Relaxed structures: Pd9Al2Bi

One point defect at a time was put into Pd9Al2Bi: Al vacancy; Pd-on-Al antisite; Pd vacancy (site 1 of 4). The perfect cell has 48 atoms. Its lattice was held, and the atoms relaxed.

Pd9Al2Bi (P4/mmm), relaxed in r2SCAN:
{"group": "P4/mmm", "cell": {"a": 3.965, "c": 11.752}, "sites": [["Al", "2h", 0.5, 0.5, 0.3439], ["Bi", "1c", 0.5, 0.5, 0], ["Pd", "1a", 0, 0, 0], ["Pd", "2e", 0, 0.5, 0.5], ["Pd", "2g", 0, 0, 0.3399], ["Pd", "4i", 0, 0.5, 0.1821]]}

Pd9Al2Bi (P4/mmm), relaxed in PBEsol:
{"group": "P4/mmm", "cell": {"a": 3.936, "c": 11.691}, "sites": [["Al", "2h", 0.5, 0.5, 0.3436], ["Bi", "1c", 0.5, 0.5, 0], ["Pd", "1a", 0, 0, 0], ["Pd", "2e", 0, 0.5, 0.5], ["Pd", "2g", 0, 0, 0.3394], ["Pd", "4i", 0, 0.5, 0.1811]]}

A neutral Al vacancy in Pd9Al2Bi (P4/mmm), 48-atom cell, relaxed in r2SCAN:
{"group": "I4mm", "cell": {"a": 7.93, "c": 23.504}, "sites": [["Al", "2a", 0, 0, 0.0795], ["Al", "2a", 0, 0, 0.5735], ["Al", "2a", 0, 0, 0.9236], ["Al", "4b", 0, 0.5, 0.0773], ["Al", "4b", 0, 0.5, 0.422], ["Bi", "2a", 0, 0, 0.2597], ["Bi", "2a", 0, 0, 0.7494], ["Bi", "4b", 0, 0.5, 0.2509], ["Pd", "8c", 0.2263, 0.2263, 0.9205], ["Pd", "8c", 0.2265, 0.2265, 0.5792], ["Pd", "8c", 0.2392, 0.2392, 0.2486], ["Pd", "8d", 0, 0.2491, 0.1518], ["Pd", "8d", 0, 0.2505, 0.0082], ["Pd", "8d", 0, 0.2515, 0.3485], ["Pd", "8d", 0, 0.252, 0.8354], ["Pd", "8d", 0, 0.2522, 0.4914], ["Pd", "8d", 0, 0.2537, 0.6643]]}

A neutral Al vacancy in Pd9Al2Bi (P4/mmm), 48-atom cell, relaxed in PBEsol:
{"group": "I4mm", "cell": {"a": 7.871, "c": 23.383}, "sites": [["Al", "2a", 0, 0, 0.0794], ["Al", "2a", 0, 0, 0.5755], ["Al", "2a", 0, 0, 0.9221], ["Al", "4b", 0, 0.5, 0.0771], ["Al", "4b", 0, 0.5, 0.422], ["Bi", "2a", 0, 0, 0.2549], ["Bi", "2a", 0, 0, 0.7497], ["Bi", "4b", 0, 0.5, 0.2507], ["Pd", "8c", 0.2355, 0.2355, 0.92], ["Pd", "8c", 0.2368, 0.2368, 0.5799], ["Pd", "8c", 0.2442, 0.2442, 0.2494], ["Pd", "8d", 0, 0.2489, 0.1558], ["Pd", "8d", 0, 0.2495, 0.0045], ["Pd", "8d", 0, 0.251, 0.3449], ["Pd", "8d", 0, 0.2511, 0.8374], ["Pd", "8d", 0, 0.2514, 0.4951], ["Pd", "8d", 0, 0.2519, 0.6622]]}

A neutral Pd-on-Al antisite in Pd9Al2Bi (P4/mmm), 48-atom cell, relaxed in r2SCAN:
{"group": "I4mm", "cell": {"a": 7.93, "c": 23.504}, "sites": [["Al", "2a", 0, 0, 0.0787], ["Al", "2a", 0, 0, 0.5777], ["Al", "2a", 0, 0, 0.9209], ["Al", "4b", 0, 0.5, 0.0789], ["Al", "4b", 0, 0.5, 0.4215], ["Bi", "2a", 0, 0, 0.2524], ["Bi", "2a", 0, 0, 0.749], ["Bi", "4b", 0, 0.5, 0.2503], ["Pd", "2a", 0, 0, 0.4218], ["Pd", "8c", 0.2315, 0.2315, 0.08], ["Pd", "8c", 0.2398, 0.2398, 0.4203], ["Pd", "8c", 0.2422, 0.2422, 0.7493], ["Pd", "8d", 0, 0.2477, 0.8446], ["Pd", "8d", 0, 0.2489, 0.6531], ["Pd", "8d", 0, 0.25, 0.9943], ["Pd", "8d", 0, 0.2523, 0.164], ["Pd", "8d", 0, 0.2542, 0.5067], ["Pd", "8d", 0, 0.2565, 0.3372]]}

A neutral Pd-on-Al antisite in Pd9Al2Bi (P4/mmm), 48-atom cell, relaxed in PBEsol:
{"group": "I4mm", "cell": {"a": 7.871, "c": 23.383}, "sites": [["Al", "2a", 0, 0, 0.0788], ["Al", "2a", 0, 0, 0.5779], ["Al", "2a", 0, 0, 0.9213], ["Al", "4b", 0, 0.5, 0.0787], ["Al", "4b", 0, 0.5, 0.4217], ["Bi", "2a", 0, 0, 0.2523], ["Bi", "2a", 0, 0, 0.75], ["Bi", "4b", 0, 0.5, 0.2499], ["Pd", "2a", 0, 0, 0.4207], ["Pd", "8c", 0.2419, 0.2419, 0.0804], ["Pd", "8c", 0.2455, 0.2455, 0.42], ["Pd", "8c", 0.2462, 0.2462, 0.7492], ["Pd", "8d", 0, 0.2481, 0.8424], ["Pd", "8d", 0, 0.2492, 0.9976], ["Pd", "8d", 0, 0.2492, 0.6569], ["Pd", "8d", 0, 0.2504, 0.1616], ["Pd", "8d", 0, 0.2532, 0.5034], ["Pd", "8d", 0, 0.2557, 0.3383]]}

A neutral Pd vacancy (site 1 of 4) in Pd9Al2Bi (P4/mmm), 48-atom cell, relaxed in r2SCAN:
{"group": "I4/mmm", "cell": {"a": 7.93, "c": 23.504}, "sites": [["Al", "16m", 0.2494, 0.2494, 0.3282], ["Bi", "8h", 0.2437, 0.2437, 0], ["Pd", "2b", 0, 0, 0.5], ["Pd", "4c", 0, 0.5, 0], ["Pd", "4e", 0, 0, 0.169], ["Pd", "4e", 0, 0, 0.3303], ["Pd", "8g", 0, 0.5, 0.1697], ["Pd", "16n", 0, 0.2498, 0.0898], ["Pd", "16n", 0, 0.2499, 0.2499], ["Pd", "16n", 0, 0.2501, 0.4095]]}

A neutral Pd vacancy (site 1 of 4) in Pd9Al2Bi (P4/mmm), 48-atom cell, relaxed in PBEsol:
{"group": "I4/mmm", "cell": {"a": 7.871, "c": 23.383}, "sites": [["Al", "16m", 0.2494, 0.2494, 0.3283], ["Bi", "8h", 0.243, 0.243, 0], ["Pd", "2b", 0, 0, 0.5], ["Pd", "4c", 0, 0.5, 0], ["Pd", "4e", 0, 0, 0.1691], ["Pd", "4e", 0, 0, 0.3307], ["Pd", "8g", 0, 0.5, 0.1695], ["Pd", "16n", 0, 0.2498, 0.0897], ["Pd", "16n", 0, 0.2499, 0.25], ["Pd", "16n", 0, 0.2502, 0.4101]]}
